Relaxed structures: Cs2SnHgBr6

In Cs2SnHgBr6, one Sn atom in 4 was replaced by In or Sb. All runs used one cell of 40 atoms, in which the atoms and the lattice relaxed.

Cs2SnHgBr6 (Fm-3m), relaxed in r2SCAN (our DFT code) (doubtful: the k-mesh, or the interpolation on it, may be too coarse):
{"group": "Fm-3m", "cell": {"a": 11.37}, "sites": [["Br", "24e", 0, 0, 0.2516], ["Cs", "8c", 0.25, 0.25, 0.25], ["Hg", "4a", 0, 0, 0], ["Sn", "4b", 0, 0, 0.5]]}

Cs2SnHgBr6 (Fm-3m), relaxed in PBEsol (our DFT code) (doubtful: the k-mesh, or the interpolation on it, may be too coarse):
{"group": "Fm-3m", "cell": {"a": 11.239}, "sites": [["Br", "24e", 0, 0, 0.2509], ["Cs", "8c", 0.25, 0.25, 0.25], ["Hg", "4a", 0, 0, 0], ["Sn", "4b", 0, 0, 0.5]]}

Cs2SnHgBr6 (Fm-3m), relaxed in r2SCAN+D3(BJ) (our DFT code) (doubtful: the k-mesh, or the interpolation on it, may be too coarse):
{"group": "Fm-3m", "cell": {"a": 11.297}, "sites": [["Br", "24e", 0, 0, 0.2514], ["Cs", "8c", 0.25, 0.25, 0.25], ["Hg", "4a", 0, 0, 0], ["Sn", "4b", 0, 0, 0.5]]}

Cs2SnHgBr6 (Fm-3m), relaxed in HSE06 (VASP):
{"group": "Fm-3m", "cell": {"a": 11.443}, "sites": [["Br", "24e", 0, 0, 0.246], ["Cs", "8c", 0.25, 0.25, 0.25], ["Hg", "4a", 0, 0, 0], ["Sn", "4b", 0, 0, 0.5]]}

In substituting for Sn in Cs2SnHgBr6 (Fm-3m), 1 in 4, relaxed in r2SCAN (our DFT code) (doubtful: the k-mesh, or the interpolation on it, may be too coarse):
{"group": "Pm-3m", "cell": {"a": 11.346}, "sites": [["Br", "6e", 0, 0, 0.2523], ["Br", "6f", 0.2621, 0.5, 0.5], ["Br", "12h", 0, 0.2476, 0.5], ["Cs", "8g", 0.2526, 0.2526, 0.2526], ["Hg", "1a", 0, 0, 0], ["Hg", "3c", 0, 0.5, 0.5], ["In", "1b", 0.5, 0.5, 0.5], ["Sn", "3d", 0, 0, 0.5]]}

In substituting for Sn in Cs2SnHgBr6 (Fm-3m), 1 in 4, relaxed in PBEsol (our DFT code) (doubtful: the k-mesh, or the interpolation on it, may be too coarse):
{"group": "Pm-3m", "cell": {"a": 11.211}, "sites": [["Br", "6e", 0, 0, 0.251], ["Br", "6f", 0.2597, 0.5, 0.5], ["Br", "12h", 0, 0.2485, 0.5], ["Cs", "8g", 0.253, 0.253, 0.253], ["Hg", "1a", 0, 0, 0], ["Hg", "3c", 0, 0.5, 0.5], ["In", "1b", 0.5, 0.5, 0.5], ["Sn", "3d", 0, 0, 0.5]]}

In substituting for Sn in Cs2SnHgBr6 (Fm-3m), 1 in 4, relaxed in r2SCAN+D3(BJ) (our DFT code) (doubtful: the k-mesh, or the interpolation on it, may be too coarse):
{"group": "Pm-3m", "cell": {"a": 11.27}, "sites": [["Br", "6e", 0, 0, 0.2518], ["Br", "6f", 0.2613, 0.5, 0.5], ["Br", "12h", 0, 0.2479, 0.5], ["Cs", "8g", 0.2524, 0.2524, 0.2524], ["Hg", "1a", 0, 0, 0], ["Hg", "3c", 0, 0.5, 0.5], ["In", "1b", 0.5, 0.5, 0.5], ["Sn", "3d", 0, 0, 0.5]]}

In substituting for Sn in Cs2SnHgBr6 (Fm-3m), 1 in 4, relaxed in HSE06 (VASP):
{"group": "Pm-3m", "cell": {"a": 11.412}, "sites": [["Br", "6e", 0, 0, 0.2469], ["Br", "6f", 0.2618, 0.5, 0.5], ["Br", "12h", 0, 0.2538, 0.5], ["Cs", "8g", 0.251, 0.251, 0.251], ["Hg", "1a", 0, 0, 0], ["Hg", "3c", 0, 0.5, 0.5], ["In", "1b", 0.5, 0.5, 0.5], ["Sn", "3d", 0, 0, 0.5]]}

Sb substituting for Sn in Cs2SnHgBr6 (Fm-3m), 1 in 4, relaxed in r2SCAN (our DFT code) (doubtful: the k-mesh, or the interpolation on it, may be too coarse):
{"group": "Pm-3m", "cell": {"a": 11.408}, "sites": [["Br", "6e", 0, 0, 0.2495], ["Br", "6f", 0.2557, 0.5, 0.5], ["Br", "12h", 0, 0.2522, 0.5], ["Cs", "8g", 0.2468, 0.2468, 0.2468], ["Hg", "1a", 0, 0, 0], ["Hg", "3c", 0, 0.5, 0.5], ["Sb", "1b", 0.5, 0.5, 0.5], ["Sn", "3d", 0, 0, 0.5]]}

Sb substituting for Sn in Cs2SnHgBr6 (Fm-3m), 1 in 4, relaxed in PBEsol (our DFT code) (doubtful: the k-mesh, or the interpolation on it, may be too coarse):
{"group": "Pm-3m", "cell": {"a": 11.278}, "sites": [["Br", "6e", 0, 0, 0.2491], ["Br", "6f", 0.2545, 0.5, 0.5], ["Br", "12h", 0, 0.2522, 0.5], ["Cs", "8g", 0.2464, 0.2464, 0.2464], ["Hg", "1a", 0, 0, 0], ["Hg", "3c", 0, 0.5, 0.5], ["Sb", "1b", 0.5, 0.5, 0.5], ["Sn", "3d", 0, 0, 0.5]]}

Sb substituting for Sn in Cs2SnHgBr6 (Fm-3m), 1 in 4, relaxed in r2SCAN+D3(BJ) (our DFT code) (doubtful: the k-mesh, or the interpolation on it, may be too coarse):
{"group": "Pm-3m", "cell": {"a": 11.336}, "sites": [["Br", "6e", 0, 0, 0.2495], ["Br", "6f", 0.2551, 0.5, 0.5], ["Br", "12h", 0, 0.2521, 0.5], ["Cs", "8g", 0.2469, 0.2469, 0.2469], ["Hg", "1a", 0, 0, 0], ["Hg", "3c", 0, 0.5, 0.5], ["Sb", "1b", 0.5, 0.5, 0.5], ["Sn", "3d", 0, 0, 0.5]]}
